Relaxed structures: LaCo2Ge2

Films of LaCo2Ge2 with (100) faces were cut to different thicknesses. Each has the bulk's composition, and bare surfaces. Indices refer to the conventional cell of the ordered crystal (I4/mmm). The in-plane lattice was held at the bulk's, and all atoms relaxed.

LaCo2Ge2 (I4/mmm), relaxed in r2SCAN:
{"group": "I4/mmm", "cell": {"a": 4.026, "c": 10.487}, "sites": [["Co", "4d", 0, 0.5, 0.25], ["Ge", "4e", 0, 0, 0.3629], ["La", "2a", 0, 0, 0]]}

The (100) surface of LaCo2Ge2 (I4/mmm), 4.0 Å film, relaxed in r2SCAN:
10
Lattice="10.4866 0 0 0 4.0262 0 0 0 15.0047" pbc="T T F"
Ge 1.424 2.013 6.222
Ge 9.063 2.013 6.222
Co 2.36 0 6.906
Co 8.127 0 6.906
La 5.243 2.013 6.863
La 0 0 8.142
Co 2.884 2.013 8.098
Co 7.603 2.013 8.098
Ge 3.82 0 8.783
Ge 6.667 0 8.783

The (100) surface of LaCo2Ge2 (I4/mmm), 4.0 Å film, relaxed in PBEsol:
10
Lattice="10.3046 0 0 0 4.0065 0 0 0 15.0047" pbc="T T F"
Ge 1.377 2.003 6.196
Ge 8.928 2.003 6.196
Co 2.328 0 6.909
Co 7.976 0 6.909
La 5.152 2.003 6.871
La 0 0 8.134
Co 2.824 2.003 8.096
Co 7.481 2.003 8.096
Ge 3.775 0 8.809
Ge 6.529 0 8.809

The (100) surface of LaCo2Ge2 (I4/mmm), 6.0 Å film, relaxed in r2SCAN:
15
Lattice="10.4866 0 0 0 4.0262 0 0 0 17.0094" pbc="T T F"
Ge 1.696 2.013 6.404
La 5.243 2.013 6.4
Ge 8.791 2.013 6.404
Co 2.596 0 6.802
Co 7.891 0 6.802
La 0 0 8.505
Ge 4.007 0 8.505
Ge 6.48 0 8.505
Co 2.809 2.013 8.505
Co 7.678 2.013 8.505
Co 2.596 0 10.207
Co 7.891 0 10.207
Ge 1.696 2.013 10.605
La 5.243 2.013 10.61
Ge 8.791 2.013 10.605

The (100) surface of LaCo2Ge2 (I4/mmm), 6.0 Å film, relaxed in PBEsol:
15
Lattice="10.3046 0 0 0 4.0065 0 0 0 17.0094" pbc="T T F"
Ge 1.51 2.003 6.438
Ge 8.795 2.003 6.438
La 5.152 2.003 6.45
Co 2.503 0 6.792
Co 7.802 0 6.792
La 0 0 8.505
Ge 3.913 0 8.505
Ge 6.392 0 8.505
Co 2.71 2.003 8.505
Co 7.594 2.003 8.505
Co 2.503 0 10.217
Co 7.802 0 10.217
Ge 1.51 2.003 10.571
La 5.152 2.003 10.559
Ge 8.795 2.003 10.571

The (100) surface of LaCo2Ge2 (I4/mmm), 8.0 Å film, relaxed in r2SCAN:
20
Lattice="10.4866 0 0 0 4.0262 0 0 0 19.0141" pbc="T T F"
Ge 2.03 2.013 6.299
Ge 8.456 2.013 6.299
La 5.243 2.013 6.448
Co 2.905 0 6.81
Co 7.582 0 6.81
La 0 0 7.94
Co 2.81 2.013 8.533
Co 7.677 2.013 8.533
Ge 3.959 0 8.802
Ge 6.527 0 8.802
Ge 1.284 2.013 10.212
Ge 9.202 2.013 10.212
Co 2.434 0 10.481
Co 8.053 0 10.481
La 5.243 2.013 11.074
Co 2.339 2.013 12.205
Co 8.148 2.013 12.205
La 0 0 12.566
Ge 3.213 0 12.715
Ge 7.274 0 12.715

The (100) surface of LaCo2Ge2 (I4/mmm), 8.0 Å film, relaxed in PBEsol:
20
Lattice="10.3046 0 0 0 4.0065 0 0 0 19.0141" pbc="T T F"
Ge 1.911 2.003 6.307
Ge 8.394 2.003 6.307
La 5.152 2.003 6.489
Co 2.82 0 6.812
Co 7.485 0 6.812
La 0 0 7.992
Co 2.747 2.003 8.521
Co 7.557 2.003 8.521
Ge 3.892 0 8.792
Ge 6.412 0 8.792
Ge 1.26 2.003 10.222
Ge 9.045 2.003 10.222
Co 2.405 0 10.493
Co 7.9 0 10.493
La 5.152 2.003 11.022
Co 2.333 2.003 12.202
Co 7.972 2.003 12.202
La 0 0 12.525
Ge 3.241 0 12.707
Ge 7.063 0 12.707
